Trigonal Yb2PdIr3 from first principles

This crystal was derived from YbIr2 (Fd-3m) by replacing 25% of the Ir by Pd in an ordered pattern.

How was it computed?
Structure relaxed by r2SCAN in the program VASP. Also run on that structure: the hybrid HSE06 (VASP).

Computing times, on virtual CPUs of a shared Intel Xeon server
Method | k-points | One run
r2SCAN (VASP) | 8×8×8 | 3 min on 1 CPU
r2SCAN-L (VASP) | 8×8×8 | 1.9 min on 1 CPU
HSE06 (VASP) | 6×6×6 | 3.3 min on 16 CPUs
One run is the wall time to compute the 6-atom cell from scratch, at fixed geometry with those k-points, plus any analysis of its bands, orbitals and charges, which differs between methods. HSE06 (VASP) takes its exact exchange from every second k-point along each axis.

r2SCAN: The 4f electrons are frozen in the core as in Yb2+, so there are no 4f levels or moments. HSE06: The 4f electrons are frozen in the core as in Yb2+, so there are no 4f levels or moments. r2SCAN (VASP): With the Yb_2 pseudopotential, volumes can be far from those in all-electron runs with the same functional: YbO's is 5% smaller and YbF2's over 10% smaller, while YbS's is 4% larger. PBEsol (VASP): With the Yb_2 pseudopotential, volumes can be far from those in all-electron runs with the same functional: YbO's is 5% smaller and YbF2's over 10% smaller, while YbS's is 4% larger. HSE06 tends to make a metal's bands too wide and its moments too large, so a GGA is often nearer to measurement. The density of states is a broadened average over interpolated bands, and can be 20% or more from the value at the Fermi level itself.

What does the calculation predict?
Property | Method and value
Formation energy (eV/atom) | r2SCAN gives −0.795
Volume per atom (Å³) | r2SCAN gives 17.48
Density of states within 0.4 eV of E_F (states/eV per atom) | r2SCAN gives 0.65, HSE06 gives 0.39

It has no band gap in r2SCAN, and the states at the Fermi level are mainly Ir d. It has none in HSE06 either. In VASP, PBEsol gives a formation energy of −0.671 eV/atom (while in ABINIT it gives −0.568 eV/atom), a volume per atom of 17.11 Å³ (while in ABINIT it gives 17.54 Å³) and a density of states within 0.4 eV of E_F of 0.70 states/eV per atom (while in ABINIT it gives 4.58 states/eV per atom). PBEsol in the program ABINIT disagrees on the density of states within 0.4 eV of E_F, giving 4.58 states/eV per atom. All-electron PBEsol in the program FLEUR disagrees on the density of states within 0.4 eV of E_F, giving 4.31 states/eV per atom.

What is known of its stability?
At 0 K, the machine-learned potential SevenNet-l3i5 finds no imaginary vibration in a supercell of 48 atoms.

Where are the atoms?
The crystal is trigonal (R-3m). Its primitive cell in JSON:
{"lattice_angstrom": [[0.057, 3.7716, 3.7716], [3.7716, 0.057, 3.7716], [3.7716, 3.7716, 0.057]], "species": ["Yb", "Yb", "Pd", "Ir", "Ir", "Ir"], "fractional": [[0.7474, 0.7474, 0.7474], [0.5026, 0.5026, 0.5026], [0.125, 0.125, 0.125], [0.625, 0.125, 0.125], [0.125, 0.125, 0.625], [0.125, 0.625, 0.125]]}